Relaxed structures: TaTe4

In TaTe4, one Ta atom in 6 was replaced by Ni, Lu or Ir. All runs used one cell of 30 atoms, in which the atoms and the lattice relaxed.

Ni substituting for Ta in TaTe4 (C2/c), 1 in 6, relaxed in r2SCAN:
{"group": "C2", "cell": {"a": 16.513, "b": 9.385, "c": 11.915, "beta": 92.63}, "sites": [["Ni", "2a", 0, 0.8161, 0], ["Ta", "2b", 0, 0.4303, 0.5], ["Ta", "4c", 0.1573, 0.4251, 0.3402], ["Ta", "4c", 0.1815, 0.9212, 0.8125], ["Te", "4c", 0, 0.5208, 0.2656], ["Te", "4c", 0.0133, 0.839, 0.7862], ["Te", "4c", 0.0465, 0.1945, 0.3634], ["Te", "4c", 0.0564, 0.1541, 0.8369], ["Te", "4c", 0.1148, 0.6582, 0.4795], ["Te", "4c", 0.1259, 0.6565, 0.9823], ["Te", "4c", 0.1304, 0.9828, 0.0331], ["Te", "4c", 0.1617, 0.3372, 0.5711], ["Te", "4c", 0.1676, 0.3218, 0.1086], ["Te", "4c", 0.1757, 0.0184, 0.5898], ["Te", "4c", 0.2155, 0.6592, 0.1941], ["Te", "4c", 0.2299, 0.688, 0.687]]}

Ni substituting for Ta in TaTe4 (C2/c), 1 in 6, relaxed in PBEsol:
{"group": "C2", "cell": {"a": 16.213, "b": 9.195, "c": 11.62, "beta": 92.37}, "sites": [["Ni", "2a", 0, 0.8182, 0], ["Ta", "2b", 0, 0.4308, 0.5], ["Ta", "4c", 0.1584, 0.4233, 0.3387], ["Ta", "4c", 0.1816, 0.9161, 0.8164], ["Te", "4c", 0.0012, 0.5184, 0.7378], ["Te", "4c", 0.0118, 0.8408, 0.7831], ["Te", "4c", 0.047, 0.1893, 0.3644], ["Te", "4c", 0.0584, 0.1595, 0.8388], ["Te", "4c", 0.1143, 0.6638, 0.4758], ["Te", "4c", 0.1263, 0.6611, 0.972], ["Te", "4c", 0.1307, 0.99, 0.0412], ["Te", "4c", 0.1623, 0.3362, 0.5751], ["Te", "4c", 0.1643, 0.3225, 0.1013], ["Te", "4c", 0.1745, 0.0137, 0.5881], ["Te", "4c", 0.2165, 0.6598, 0.1907], ["Te", "4c", 0.2296, 0.6811, 0.6837]]}

Lu substituting for Ta in TaTe4 (C2/c), 1 in 6, relaxed in r2SCAN:
{"group": "C2", "cell": {"a": 16.923, "b": 9.39, "c": 11.711, "beta": 93.22}, "sites": [["Lu", "2a", 0, 0.915, 0], ["Ta", "2b", 0, 0.4159, 0.5], ["Ta", "4c", 0.1555, 0.4172, 0.3416], ["Ta", "4c", 0.1819, 0.9176, 0.8172], ["Te", "4c", 0.0004, 0.5098, 0.2648], ["Te", "4c", 0.0167, 0.8205, 0.7541], ["Te", "4c", 0.0477, 0.184, 0.3573], ["Te", "4c", 0.061, 0.1445, 0.845], ["Te", "4c", 0.1112, 0.649, 0.4802], ["Te", "4c", 0.1234, 0.6881, 0.9713], ["Te", "4c", 0.1587, 0.3252, 0.5729], ["Te", "4c", 0.1672, 0.0122, 0.0604], ["Te", "4c", 0.1674, 0.3233, 0.1012], ["Te", "4c", 0.1815, 0.0087, 0.5889], ["Te", "4c", 0.212, 0.6477, 0.1927], ["Te", "4c", 0.2275, 0.6866, 0.6828]]}

Lu substituting for Ta in TaTe4 (C2/c), 1 in 6, relaxed in PBEsol:
{"group": "C2", "cell": {"a": 16.57, "b": 9.226, "c": 11.478, "beta": 92.89}, "sites": [["Lu", "2a", 0, 0.9144, 0], ["Ta", "2b", 0, 0.4158, 0.5], ["Ta", "4c", 0.1562, 0.4175, 0.341], ["Ta", "4c", 0.182, 0.9176, 0.8167], ["Te", "4c", 0.001, 0.5079, 0.7384], ["Te", "4c", 0.0154, 0.8224, 0.7509], ["Te", "4c", 0.0482, 0.1799, 0.3578], ["Te", "4c", 0.0619, 0.1485, 0.8468], ["Te", "4c", 0.1104, 0.6539, 0.4798], ["Te", "4c", 0.1231, 0.6838, 0.9689], ["Te", "4c", 0.1599, 0.3264, 0.5763], ["Te", "4c", 0.1657, 0.3254, 0.0984], ["Te", "4c", 0.1687, 0.0104, 0.0628], ["Te", "4c", 0.1806, 0.0077, 0.5848], ["Te", "4c", 0.212, 0.6521, 0.1939], ["Te", "4c", 0.2285, 0.6815, 0.6831]]}

Ir substituting for Ta in TaTe4 (C2/c), 1 in 6, relaxed in r2SCAN:
{"group": "C2", "cell": {"a": 16.503, "b": 9.32, "c": 12.089, "beta": 93.45}, "sites": [["Ir", "2a", 0, 0.951, 0], ["Ta", "2b", 0, 0.3926, 0.5], ["Ta", "4c", 0.1736, 0.4072, 0.3309], ["Ta", "4c", 0.179, 0.925, 0.8107], ["Te", "4c", 0.0064, 0.5004, 0.2818], ["Te", "4c", 0.0072, 0.8247, 0.7769], ["Te", "4c", 0.0555, 0.168, 0.3523], ["Te", "4c", 0.0566, 0.1457, 0.8474], ["Te", "4c", 0.1042, 0.7248, 0.9576], ["Te", "4c", 0.1125, 0.6289, 0.4749], ["Te", "4c", 0.1578, 0.0317, 0.0509], ["Te", "4c", 0.163, 0.3043, 0.5647], ["Te", "4c", 0.1649, 0.3507, 0.0954], ["Te", "4c", 0.1675, 0.9942, 0.5836], ["Te", "4c", 0.2091, 0.6498, 0.1957], ["Te", "4c", 0.216, 0.6727, 0.689]]}

Ir substituting for Ta in TaTe4 (C2/c), 1 in 6, relaxed in PBEsol:
{"group": "C2", "cell": {"a": 15.849, "b": 9.199, "c": 11.945, "beta": 93.2}, "sites": [["Ir", "2a", 0, 0.9308, 0], ["Ta", "2b", 0, 0.4039, 0.5], ["Ta", "4c", 0.159, 0.4104, 0.3411], ["Ta", "4c", 0.1841, 0.9241, 0.8134], ["Te", "4c", 0.0067, 0.5006, 0.7261], ["Te", "4c", 0.0096, 0.8272, 0.7767], ["Te", "4c", 0.049, 0.1685, 0.3616], ["Te", "4c", 0.0557, 0.1417, 0.8515], ["Te", "4c", 0.1115, 0.647, 0.4748], ["Te", "4c", 0.1142, 0.7089, 0.9643], ["Te", "4c", 0.1559, 0.3357, 0.1034], ["Te", "4c", 0.1635, 0.0159, 0.0509], ["Te", "4c", 0.1681, 0.3171, 0.5706], ["Te", "4c", 0.1704, 0.002, 0.587], ["Te", "4c", 0.2044, 0.657, 0.2], ["Te", "4c", 0.2226, 0.6765, 0.6875]]}
